Relaxed structures: Sb2Se2Te

In strained Sb2Se2Te, one Te atom in 7 was replaced by P, Cl or Bi. All runs used one cell of 35 atoms, in which the atoms and the lattice normal to the strained plane relaxed.

Sb2Se2Te (R3m), under +3% of biaxial strain in the (0001) plane, relaxed in PBE+D3(BJ) (VASP):
{"group": "R3m", "cell": {"a": 4.23, "c": 27.882}, "sites": [["Sb", "3a", 0, 0, 0.3924], ["Sb", "3a", 0, 0, 0.5992], ["Se", "3a", 0, 0, 0.7784], ["Se", "3a", 0, 0, 0.9969], ["Te", "3a", 0, 0, 0.204]]}

P substituting for Te in Sb2Se2Te (R3m), under +3% of biaxial strain in the (0001) plane, 1 in 7, relaxed in PBE+D3(BJ) (VASP):
{"group": "R3", "cell": {"a": 11.192, "c": 27.424}, "sites": [["P", "3a", 0, 0, 0.0771], ["Sb", "3a", 0, 0, 0.6862], ["Sb", "3a", 0, 0, 0.8911], ["Sb", "9b", 0.0431, 0.8094, 0.5599], ["Sb", "9b", 0.0492, 0.8095, 0.3546], ["Sb", "9b", 0.1465, 0.4293, 0.8922], ["Sb", "9b", 0.1595, 0.4488, 0.6917], ["Se", "3a", 0, 0, 0.2893], ["Se", "3a", 0, 0, 0.5041], ["Se", "9b", 0.0461, 0.8152, 0.1712], ["Se", "9b", 0.0466, 0.8033, 0.9551], ["Se", "9b", 0.1418, 0.4336, 0.5054], ["Se", "9b", 0.1488, 0.4346, 0.2875], ["Te", "9b", 0.0493, 0.8071, 0.7504], ["Te", "9b", 0.1427, 0.4234, 0.0839]]}

Cl substituting for Te in Sb2Se2Te (R3m), under +3% of biaxial strain in the (0001) plane, 1 in 7, relaxed in PBE+D3(BJ) (VASP):
{"group": "R3", "cell": {"a": 11.192, "c": 27.854}, "sites": [["Cl", "3a", 0, 0, 0.071], ["Sb", "3a", 0, 0, 0.6893], ["Sb", "3a", 0, 0, 0.8945], ["Sb", "9b", 0.0453, 0.8085, 0.3552], ["Sb", "9b", 0.0493, 0.8069, 0.5588], ["Sb", "9b", 0.1363, 0.4201, 0.6834], ["Sb", "9b", 0.1467, 0.4315, 0.8934], ["Se", "3a", 0, 0, 0.2882], ["Se", "3a", 0, 0, 0.5084], ["Se", "9b", 0.0481, 0.8103, 0.9553], ["Se", "9b", 0.0483, 0.8118, 0.1737], ["Se", "9b", 0.1314, 0.4268, 0.2919], ["Se", "9b", 0.1453, 0.4247, 0.5077], ["Te", "9b", 0.0491, 0.8101, 0.7492], ["Te", "9b", 0.142, 0.4293, 0.0822]]}

Bi substituting for Te in Sb2Se2Te (R3m), under +3% of biaxial strain in the (0001) plane, 1 in 7, relaxed in PBE+D3(BJ) (VASP):
{"group": "R3", "cell": {"a": 11.192, "c": 27.698}, "sites": [["Bi", "3a", 0, 0, 0.0915], ["Sb", "3a", 0, 0, 0.6861], ["Sb", "3a", 0, 0, 0.8927], ["Sb", "9b", 0.0456, 0.808, 0.3521], ["Sb", "9b", 0.0466, 0.8105, 0.5604], ["Sb", "9b", 0.1436, 0.4251, 0.8927], ["Sb", "9b", 0.1446, 0.4319, 0.6906], ["Se", "3a", 0, 0, 0.289], ["Se", "3a", 0, 0, 0.5064], ["Se", "9b", 0.0472, 0.8081, 0.9545], ["Se", "9b", 0.0483, 0.8111, 0.1724], ["Se", "9b", 0.1421, 0.4311, 0.5062], ["Se", "9b", 0.1483, 0.4306, 0.2869], ["Te", "9b", 0.047, 0.8097, 0.7485], ["Te", "9b", 0.1431, 0.4308, 0.0818]]}
